CdB2C2 (Pnnm)

CdB2C2 was modelled from MgB2C2 (Pnnm) by replacing Mg by Cd.

The geometry is from r2SCAN (our DFT code, 500 eV cutoff) under symmetry constraints. Single-point runs followed with WC (ABINIT). Values from PBEsol (our DFT code) and the machine-learned potential PET-OMat-S follow a separate relaxation.

Computing times, on virtual CPUs of a shared AMD EPYC server
Method | k-points | One run
r2SCAN (our DFT code) | 7×5×12 | 55 s on 1 CPU
r2SCAN (GPAW) | 7×5×12 | not given
PBEsol (our DFT code) | 7×5×12 | 44 s on 1 CPU
WC (ABINIT) | 7×5×12 | not given
r2SCAN (our DFT code, second run) | 7×5×12 | 35 s on 1 CPU
HSE06 (our DFT code) | 7×5×11 | 2.2 min on 4 CPUs
PET-OMat-S | n/a | under 1 s on 1 CPU
One run is the wall time to compute the 10-atom cell from scratch, at fixed geometry with those k-points, plus any analysis of its bands, orbitals and charges, which differs between methods.

A machine-learned potential finds that this structure, once disturbed, distorts and gains at least 82 meV per atom. The formation energy's elemental references include diamond-cubic C. The density of states is a broadened average over interpolated bands, and can be 20% or more from the value at the Fermi level itself. A review of the runs doubts the density of states from WC (ABINIT), as the pseudopotential, basis or grid may have caused an error.

The crystal is orthorhombic, Pnnm (No. 58), with a = 4.669 Å, b = 8.391 Å, c = 2.773 Å. Its sites are B 4g (0.361, 0.238, 0); C 4g (0.694, 0.269, 0); Cd 2a (0, 0, 0).

Method | Formation energy (eV/atom) | Volume per atom (Å³) | Density of states within 0.4 eV of E_F (states/eV per atom)
r2SCAN | 0.197 | 10.86 | 0.07
PBEsol | 0.300 | 10.67 | 0.11
PET-OMat-S | 0.249 | 11.40 | n/a
WC | n/a | n/a | 0.21

It has no band gap in r2SCAN.

At 0 K, PBEsol finds it unstable, with imaginary vibration at the zone centre (down to 66i cm⁻¹). In r2SCAN it is unstable against its elements.